Relaxed structures: SiC

The crystal structure of SiC was changed from zinc blende to NiAs type, P63mc (form 1), WC type or P63mc (form 2). The composition was held, and the atoms and the lattice relaxed within each structure's symmetry.

SiC (P63/mmc), relaxed in PBEsol (Quantum ESPRESSO):
{"group": "P6_3/mmc", "cell": {"a": 2.852, "c": 4.735}, "sites": [["C", "2c", "1/3", "2/3", 0.25], ["Si", "2a", 0, 0, 0]]}

SiC (P63/mmc), relaxed in LDA (VASP):
{"group": "P6_3/mmc", "cell": {"a": 2.842, "c": 4.718}, "sites": [["C", "2c", "1/3", "2/3", 0.25], ["Si", "2a", 0, 0, 0]]}
